Relaxed structures: Ir2Si

In Ir2Si, one Si atom in 8 was replaced by Fe, Co or Ni. All runs used one cell of 24 atoms, in which the atoms and the lattice relaxed.

Fe substituting for Si in Ir2Si (Pnma), 1 in 8, spin-polarized, relaxed in r2SCAN:
24
Lattice="-5.2649 3.9973 -0.0075 5.2649 3.9973 0.0075 -0.0109 -3.9973 -7.6784" pbc="T T T"
Ir -1.804 0.999 -7.173
Ir 3.472 0.999 -7.122
Si -4.184 0.999 -6.885
Si 1.046 0.999 -6.88
Ir -0.166 -0.974 -6.115
Ir -0.166 2.972 -6.115
Ir 2.474 -0.94 -5.43
Ir 2.474 2.939 -5.43
Fe -1.623 0.999 -4.629
Si 3.698 0.999 -4.591
Ir 0.86 4.997 -4.419
Ir 0.874 0.999 -4.346
Ir -0.833 -1.017 -3.261
Ir -0.833 3.016 -3.261
Si -3.663 2.974 -3.099
Si 1.602 3.022 -3.092
Ir 2.745 0.999 -2.27
Ir -2.502 0.999 -2.246
Ir 0.136 4.997 -1.552
Ir 0.123 0.999 -1.537
Si -1.071 3.005 -0.78
Si 4.194 2.991 -0.772
Ir -3.492 2.998 -0.567
Ir 1.773 2.998 -0.559

Fe substituting for Si in Ir2Si (Pnma), 1 in 8, spin-polarized, relaxed in PBEsol:
24
Lattice="-5.2418 3.9904 -0.0115 5.2418 3.9904 0.0115 -0.0167 -3.9904 -7.6463" pbc="T T T"
Ir -1.805 0.998 -7.139
Ir 3.461 0.998 -7.087
Si -4.194 0.998 -6.861
Si 1.029 0.998 -6.861
Ir -0.178 -0.958 -6.071
Ir -0.178 2.953 -6.071
Ir 2.457 -0.942 -5.409
Ir 2.457 2.937 -5.409
Fe -1.62 0.998 -4.633
Si 3.665 0.998 -4.564
Ir 0.854 4.988 -4.398
Ir 0.857 0.998 -4.314
Ir -0.837 -0.999 -3.259
Ir -0.837 2.994 -3.259
Si -3.64 2.966 -3.085
Si 1.601 3.02 -3.073
Ir -2.481 0.998 -2.241
Ir 2.739 0.998 -2.25
Ir 0.135 4.988 -1.567
Ir 0.127 0.998 -1.539
Si -1.052 3.003 -0.776
Si 4.19 2.983 -0.765
Ir -3.475 2.99 -0.562
Ir 1.766 2.996 -0.55

Fe substituting for Si in Ir2Si (Pnma), 1 in 8, spin-polarized, relaxed in HSE06:
24
Lattice="-5.2383 3.978 -0.0064 5.2383 3.978 0.0064 -0.0093 -3.978 -7.6742" pbc="T T T"
Ir -1.784 0.994 -7.175
Ir 3.464 0.994 -7.128
Si -4.159 0.994 -6.88
Si 1.041 0.994 -6.876
Ir -0.161 -0.973 -6.106
Ir -0.161 2.962 -6.106
Ir 2.461 -0.935 -5.436
Ir 2.461 2.924 -5.436
Fe -1.606 0.994 -4.621
Si 3.682 0.994 -4.599
Ir 0.866 4.972 -4.413
Ir 0.89 0.994 -4.343
Ir -0.841 -1.028 -3.255
Ir -0.841 3.016 -3.255
Si -3.649 2.961 -3.096
Si 1.589 3.006 -3.09
Ir 2.732 0.994 -2.254
Ir -2.491 0.994 -2.231
Ir 0.127 0.994 -1.552
Ir 0.138 4.972 -1.557
Si -1.066 2.988 -0.778
Si 4.172 2.979 -0.772
Ir -3.487 2.985 -0.566
Ir 1.751 2.981 -0.56

Co substituting for Si in Ir2Si (Pnma), 1 in 8, spin-polarized, relaxed in r2SCAN:
24
Lattice="-5.2569 3.9954 -0.0076 5.2569 3.9954 0.0076 -0.0111 -3.9954 -7.6737" pbc="T T T"
Ir -1.801 0.999 -7.162
Ir 3.469 0.999 -7.111
Si -4.185 0.999 -6.881
Si 1.047 0.999 -6.873
Ir -0.166 -0.972 -6.113
Ir -0.166 2.97 -6.113
Ir 2.477 -0.934 -5.421
Ir 2.477 2.932 -5.421
Co -1.606 0.999 -4.662
Si 3.695 0.999 -4.575
Ir 0.864 4.994 -4.42
Ir 0.868 0.999 -4.327
Ir -0.838 -1.005 -3.256
Ir -0.838 3.003 -3.256
Si -3.661 2.973 -3.099
Si 1.596 3.02 -3.091
Ir -2.501 0.999 -2.26
Ir 2.74 0.999 -2.261
Ir 0.134 4.994 -1.559
Ir 0.118 0.999 -1.532
Si -1.071 3.006 -0.783
Si 4.186 2.987 -0.776
Ir -3.486 2.993 -0.565
Ir 1.771 3 -0.558

Co substituting for Si in Ir2Si (Pnma), 1 in 8, spin-polarized, relaxed in PBEsol:
24
Lattice="-5.2342 3.9881 -0.0095 5.2342 3.9881 0.0095 -0.0138 -3.9881 -7.6391" pbc="T T T"
Ir -1.788 0.997 -7.126
Ir 3.459 0.997 -7.079
Si -4.183 0.997 -6.851
Si 1.03 0.997 -6.851
Ir -0.174 -0.963 -6.07
Ir -0.174 2.957 -6.07
Ir 2.462 -0.939 -5.401
Ir 2.462 2.933 -5.401
Co -1.636 0.997 -4.636
Si 3.658 0.997 -4.554
Ir 0.85 4.985 -4.395
Ir 0.844 0.997 -4.297
Ir -0.838 -0.989 -3.254
Ir -0.838 2.983 -3.254
Si -3.633 2.965 -3.084
Si 1.601 3.017 -3.075
Ir -2.472 0.997 -2.245
Ir 2.734 0.997 -2.245
Ir 0.136 4.985 -1.578
Ir 0.126 0.997 -1.537
Si -1.047 3.004 -0.78
Si 4.187 2.978 -0.77
Ir -3.466 2.985 -0.558
Ir 1.768 2.997 -0.549

Co substituting for Si in Ir2Si (Pnma), 1 in 8, spin-polarized, relaxed in HSE06:
24
Lattice="-5.2221 3.9769 -0.0034 5.2221 3.9769 0.0034 -0.0047 -3.9769 -7.6825" pbc="T T T"
Ir -1.758 0.994 -7.191
Ir 3.457 0.994 -7.135
Si -4.135 0.994 -6.877
Si 1.031 0.994 -6.87
Ir -0.161 -0.984 -6.105
Ir -0.161 2.973 -6.105
Ir 2.456 -0.934 -5.464
Ir 2.456 2.922 -5.464
Co -1.617 0.994 -4.627
Si 3.657 0.994 -4.594
Ir 0.864 4.971 -4.422
Ir 0.906 0.994 -4.347
Ir -0.838 -1.027 -3.245
Ir -0.838 3.015 -3.245
Si -3.626 2.962 -3.109
Si 1.596 3.004 -3.106
Ir -2.483 0.994 -2.224
Ir 2.725 0.994 -2.243
Ir 0.127 0.994 -1.558
Ir 0.143 4.971 -1.571
Si -1.06 2.986 -0.783
Si 4.162 2.979 -0.779
Ir -3.479 2.98 -0.564
Ir 1.743 2.985 -0.56

Ni substituting for Si in Ir2Si (Pnma), 1 in 8, relaxed in r2SCAN:
24
Lattice="-5.2453 3.9995 0.0063 5.2453 3.9995 -0.0063 0.0092 -3.9995 -7.6554" pbc="T T T"
Ir -1.745 1 -7.144
Ir 3.468 1 -7.102
Si -4.129 1 -6.851
Si 1.046 1 -6.853
Ir -0.144 -0.999 -6.098
Ir -0.144 2.998 -6.098
Ir 2.491 -0.932 -5.416
Ir 2.491 2.932 -5.416
Ni -1.675 1 -4.607
Si 3.698 1 -4.574
Ir 0.877 4.999 -4.406
Ir 0.83 1 -4.337
Ir -0.827 -0.989 -3.251
Ir -0.827 2.988 -3.251
Si -3.634 2.979 -3.091
Si 1.612 3.021 -3.097
Ir 2.732 1 -2.273
Ir -2.479 1 -2.229
Ir 0.136 4.999 -1.573
Ir 0.127 1 -1.525
Si -1.053 3.01 -0.778
Si 4.192 2.989 -0.784
Ir -3.467 2.991 -0.555
Ir 1.778 3.008 -0.561

Ni substituting for Si in Ir2Si (Pnma), 1 in 8, relaxed in PBEsol:
24
Lattice="-5.2256 3.9937 0.0041 5.2256 3.9937 -0.0041 0.006 -3.9937 -7.631" pbc="T T T"
Ir -1.748 0.998 -7.12
Ir 3.46 0.998 -7.081
Si -4.141 0.998 -6.836
Si 1.033 0.998 -6.836
Ir -0.15 -0.989 -6.064
Ir -0.15 2.986 -6.064
Ir 2.477 -0.935 -5.408
Ir 2.477 2.932 -5.408
Ni -1.667 0.998 -4.598
Si 3.666 0.998 -4.556
Ir 0.867 4.992 -4.393
Ir 0.832 0.998 -4.315
Ir -0.827 -0.985 -3.246
Ir -0.827 2.982 -3.246
Si -3.611 2.972 -3.08
Si 1.614 3.019 -3.085
Ir -2.466 0.998 -2.218
Ir 2.728 0.998 -2.25
Ir 0.137 4.992 -1.58
Ir 0.131 0.998 -1.535
Si -1.038 3.006 -0.774
Si 4.188 2.984 -0.778
Ir -3.456 2.986 -0.551
Ir 1.77 3.005 -0.555

Ni substituting for Si in Ir2Si (Pnma), 1 in 8, relaxed in HSE06:
24
Lattice="-5.2045 3.9848 0.0077 5.2045 3.9848 -0.0077 0.0111 -3.9848 -7.6421" pbc="T T T"
Ir -1.719 0.996 -7.141
Ir 3.45 0.996 -7.095
Si -4.095 0.996 -6.839
Si 1.036 0.996 -6.832
Ir -0.152 -1.003 -6.074
Ir -0.152 2.995 -6.074
Ir 2.46 -0.914 -5.418
Ir 2.46 2.907 -5.418
Ni -1.662 0.996 -4.609
Si 3.679 0.996 -4.573
Ir 0.903 4.981 -4.393
Ir 0.815 0.996 -4.335
Ir -0.828 -1 -3.236
Ir -0.828 2.993 -3.236
Si -3.597 2.974 -3.087
Si 1.607 3.004 -3.095
Ir 2.713 0.996 -2.257
Ir -2.458 0.996 -2.222
Ir 0.142 4.981 -1.58
Ir 0.131 0.996 -1.537
Si -1.038 2.997 -0.772
Si 4.166 2.98 -0.78
Ir -3.45 2.979 -0.552
Ir 1.754 2.999 -0.559
